Relaxed structures: Ca2HfZrS6

In Ca2HfZrS6, one S atom in 18 (site 2 of 2) was replaced by P, As or Se. All runs used one cell of 30 atoms, in which the atoms and the lattice relaxed.

P substituting for S (site 2 of 2) in Ca2HfZrS6 (R3), 1 in 18, spin-polarized, relaxed in PBE (VASP):
30
Lattice="-6.8138 0.0034 0.0006 3.4098 -5.8948 0.0122 -0.0016 -0.0381 17.9556" pbc="T T T"
S -1.177 -1.984 0.004
Hf -3.418 -1.933 1.281
Ca -3.4 -5.871 1.776
S -2.438 -0.241 2.944
S -2.477 -3.612 2.992
S -5.333 -1.932 2.96
Ca -0.024 -3.879 4.183
Zr -3.396 -1.885 4.716
P -4.384 -3.963 5.984
S -1.125 -1.931 5.978
S -4.568 -0.043 6.008
Hf 0.014 -0.105 7.301
Ca -0.021 -4.001 7.8
S -2.489 -4.259 8.967
S 0.98 -1.743 9.008
S -1.925 -0.064 8.992
Ca -3.404 -2.008 10.212
Zr -0.016 -0.053 10.733
S -1.142 -5.878 11.979
S 2.24 -4 11.999
S -1.104 -2.018 11.995
Hf 0 -3.969 13.267
Ca -3.413 -2 13.784
S 0.961 -5.622 14.965
S -1.921 -3.966 14.959
S 0.95 -2.291 14.954
Ca 3.402 -5.921 16.159
Zr 0.001 -3.952 16.715
S -4.542 -3.9 17.944
S -4.512 -0.044 17.935

As substituting for S (site 2 of 2) in Ca2HfZrS6 (R3), 1 in 18, spin-polarized, relaxed in PBE (VASP):
30
Lattice="-6.822 0.0042 0.0009 3.4146 -5.9064 0.0311 -0.0023 -0.0957 17.9996" pbc="T T T"
Hf -3.429 -1.924 1.271
Ca -3.398 -5.861 1.784
S -2.435 -0.214 2.938
S -2.476 -3.588 2.974
S -5.34 -1.915 2.952
Ca -0.041 -3.859 4.185
Zr -3.387 -1.837 4.698
As -4.372 -3.986 6.011
S -1.138 -1.964 6.008
S -4.59 -0.057 6.019
Hf 0.025 -0.195 7.358
Ca -0.04 -4.074 7.849
S -2.485 -4.339 9.042
S 0.986 -1.815 9.049
S -1.928 -0.121 9.035
Ca -3.403 -2.071 10.256
Zr -0.024 -0.1 10.781
S -1.142 -5.953 12.042
S -1.1 -2.081 12.038
S 2.245 -4.062 12.054
Hf -0.006 -4.034 13.318
Ca -3.416 -2.052 13.832
S 0.962 -5.677 15.019
S -1.924 -4.021 15.008
S 0.95 -2.347 14.997
Ca -3.415 -5.976 16.209
Zr -0.002 -3.997 16.765
S -1.098 -5.988 18.001
S -4.546 -3.948 17.987
S -1.18 -2.06 17.994

Se substituting for S (site 2 of 2) in Ca2HfZrS6 (R3), 1 in 18, relaxed in PBE (VASP):
30
Lattice="-6.8093 0.0022 0.0002 3.4066 -5.9076 0.0227 -0.0006 -0.0696 17.9645" pbc="T T T"
Hf -3.419 -1.951 1.265
Ca -3.394 -5.877 1.803
S -2.433 -3.588 2.949
S -5.327 -1.948 2.963
S -2.444 -0.257 2.954
Ca -0.024 -3.903 4.179
Zr -3.377 -1.891 4.699
Se -4.476 -3.974 6.003
S -1.143 -1.971 6.008
S -4.584 -0.028 5.98
Hf 0.03 -0.127 7.325
Ca -0.023 -4.019 7.827
S -2.443 -4.327 9.034
S 0.974 -1.754 9.006
S -1.921 -0.079 8.996
Ca -3.395 -2.042 10.202
Zr -0.017 -0.059 10.759
S -1.135 -5.94 12.015
S 2.237 -4.026 12.01
S -1.094 -2.059 11.996
Hf -0.008 -4.01 13.283
Ca -3.406 -2.025 13.793
S 0.963 -5.655 14.981
S -1.926 -4.001 14.973
S 0.951 -2.329 14.966
Ca 3.403 -5.965 16.177
Zr -0.007 -3.979 16.728
S -1.094 -5.97 17.973
S -4.539 -3.945 17.96
S -1.171 -2.032 17.954
